Relaxed structures: Hf2Si

The amount of Pd in Hf2Si was varied, by putting it in place of one Si atom in cells of 24 and 12 atoms. In each cell the atoms and the lattice relaxed.

Hf2Si (I4/mcm), relaxed in rMS-RPBEl (VASP):
{"group": "I4/mcm", "cell": {"a": 6.553, "c": 5.17}, "sites": [["Hf", "8h", 0.1566, 0.3434, 0.5], ["Si", "4a", 0, 0, 0.25]]}

Pd substituting for Si in Hf2Si (I4/mcm), 12.5% Pd, relaxed in r2SCAN (VASP):
{"group": "I422", "cell": {"a": 9.267, "c": 10.413}, "sites": [["Hf", "16k", 0.0932, 0.2492, 0.8745], ["Hf", "16k", 0.0937, 0.2522, 0.3716], ["Pd", "2b", 0, 0, 0.5], ["Si", "2a", 0, 0, 0], ["Si", "4c", 0, 0.5, 0], ["Si", "4d", 0, 0.5, 0.25], ["Si", "4e", 0, 0, 0.2513]]}

Pd substituting for Si in Hf2Si (I4/mcm), 12.5% Pd, relaxed in PBEsol (VASP):
{"group": "I422", "cell": {"a": 9.201, "c": 10.371}, "sites": [["Hf", "16k", 0.0931, 0.2492, 0.8747], ["Hf", "16k", 0.0935, 0.2519, 0.3719], ["Pd", "2b", 0, 0, 0.5], ["Si", "2a", 0, 0, 0], ["Si", "4c", 0, 0.5, 0], ["Si", "4d", 0, 0.5, 0.25], ["Si", "4e", 0, 0, 0.2514]]}

Pd substituting for Si in Hf2Si (I4/mcm), 12.5% Pd, relaxed in rMS-RPBEl (VASP):
{"group": "I422", "cell": {"a": 9.269, "c": 10.424}, "sites": [["Hf", "16k", 0.0929, 0.249, 0.8744], ["Hf", "16k", 0.0938, 0.2519, 0.372], ["Pd", "2b", 0, 0, 0.5], ["Si", "2a", 0, 0, 0], ["Si", "4c", 0, 0.5, 0], ["Si", "4d", 0, 0.5, 0.25], ["Si", "4e", 0, 0, 0.252]]}

Pd substituting for Si in Hf2Si (I4/mcm), 25% Pd, relaxed in r2SCAN (VASP):
{"group": "P422", "cell": {"a": 6.578, "c": 5.202}, "sites": [["Hf", "8p", 0.1579, 0.3463, 0.7578], ["Pd", "1b", 0, 0, 0.5], ["Si", "1a", 0, 0, 0], ["Si", "1c", 0.5, 0.5, 0], ["Si", "1d", 0.5, 0.5, 0.5]]}

Pd substituting for Si in Hf2Si (I4/mcm), 25% Pd, relaxed in PBEsol (VASP):
{"group": "P422", "cell": {"a": 6.536, "c": 5.169}, "sites": [["Hf", "8p", 0.1577, 0.346, 0.7574], ["Pd", "1b", 0, 0, 0.5], ["Si", "1a", 0, 0, 0], ["Si", "1c", 0.5, 0.5, 0], ["Si", "1d", 0.5, 0.5, 0.5]]}

Pd substituting for Si in Hf2Si (I4/mcm), 25% Pd, relaxed in rMS-RPBEl (VASP):
{"group": "P422", "cell": {"a": 6.584, "c": 5.197}, "sites": [["Hf", "8p", 0.1575, 0.3459, 0.7576], ["Pd", "1b", 0, 0, 0.5], ["Si", "1a", 0, 0, 0], ["Si", "1c", 0.5, 0.5, 0], ["Si", "1d", 0.5, 0.5, 0.5]]}
